Relaxed structures: BaMg3La2

One point defect at a time was put into BaMg3La2: La vacancy; O interstitial. The perfect cell has 24 atoms. Its lattice was held, and the atoms relaxed.

BaMg3La2 (P4/mmm), relaxed in PBEsol:
{"group": "P4/mmm", "cell": {"a": 3.984, "c": 12.336}, "sites": [["Ba", "1a", 0, 0, 0], ["La", "2g", 0, 0, 0.3479], ["Mg", "1d", 0.5, 0.5, 0.5], ["Mg", "2h", 0.5, 0.5, 0.1928]]}

A neutral La vacancy in BaMg3La2 (P4/mmm), 24-atom cell, relaxed in r2SCAN:
{"group": "I4mm", "cell": {"a": 8.144, "c": 25.088}, "sites": [["Ba", "2a", 0, 0, 0.5136], ["Ba", "2a", 0, 0, 0.9869], ["Ba", "4b", 0, 0.5, 0.0038], ["La", "2a", 0, 0, 0.2998], ["La", "2a", 0, 0, 0.6616], ["La", "2a", 0, 0, 0.834], ["La", "4b", 0, 0.5, 0.177], ["La", "4b", 0, 0.5, 0.326], ["Mg", "8c", 0.2078, 0.2078, 0.1061], ["Mg", "8c", 0.2165, 0.2165, 0.3999], ["Mg", "8c", 0.2268, 0.2268, 0.7482]]}

A neutral La vacancy in BaMg3La2 (P4/mmm), 24-atom cell, relaxed in PBEsol:
{"group": "I4mm", "cell": {"a": 7.968, "c": 24.671}, "sites": [["Ba", "2a", 0, 0, 0.51], ["Ba", "2a", 0, 0, 0.9921], ["Ba", "4b", 0, 0.5, 0.0026], ["La", "2a", 0, 0, 0.3259], ["La", "2a", 0, 0, 0.6702], ["La", "2a", 0, 0, 0.8213], ["La", "4b", 0, 0.5, 0.1743], ["La", "4b", 0, 0.5, 0.3247], ["Mg", "8c", 0.2165, 0.2165, 0.1025], ["Mg", "8c", 0.2364, 0.2364, 0.2453], ["Mg", "8c", 0.2463, 0.2463, 0.4031]]}

A neutral O interstitial in BaMg3La2 (P4/mmm), 24-atom cell, relaxed in r2SCAN:
{"group": "I4mm", "cell": {"a": 8.144, "c": 25.088}, "sites": [["Ba", "8c", 0.2468, 0.2468, 0.2527], ["La", "8c", 0.2319, 0.2319, 0.5786], ["La", "8c", 0.2473, 0.2473, 0.9273], ["Mg", "2a", 0, 0, 0.0095], ["Mg", "2a", 0, 0, 0.1498], ["Mg", "2a", 0, 0, 0.3533], ["Mg", "2a", 0, 0, 0.498], ["Mg", "2a", 0, 0, 0.662], ["Mg", "2a", 0, 0, 0.8482], ["Mg", "4b", 0, 0.5, 0.0036], ["Mg", "4b", 0, 0.5, 0.1546], ["Mg", "4b", 0, 0.5, 0.3505], ["O", "2a", 0, 0, 0.581]]}

A neutral O interstitial in BaMg3La2 (P4/mmm), 24-atom cell, relaxed in PBEsol:
{"group": "I4mm", "cell": {"a": 7.968, "c": 24.671}, "sites": [["Ba", "8c", 0.2458, 0.2458, 0.2531], ["La", "8c", 0.2309, 0.2309, 0.5793], ["La", "8c", 0.2448, 0.2448, 0.9263], ["Mg", "2a", 0, 0, 0.0101], ["Mg", "2a", 0, 0, 0.1508], ["Mg", "2a", 0, 0, 0.3533], ["Mg", "2a", 0, 0, 0.4956], ["Mg", "2a", 0, 0, 0.6651], ["Mg", "2a", 0, 0, 0.8455], ["Mg", "4b", 0, 0.5, 0.0032], ["Mg", "4b", 0, 0.5, 0.1566], ["Mg", "4b", 0, 0.5, 0.349], ["O", "2a", 0, 0, 0.5813]]}
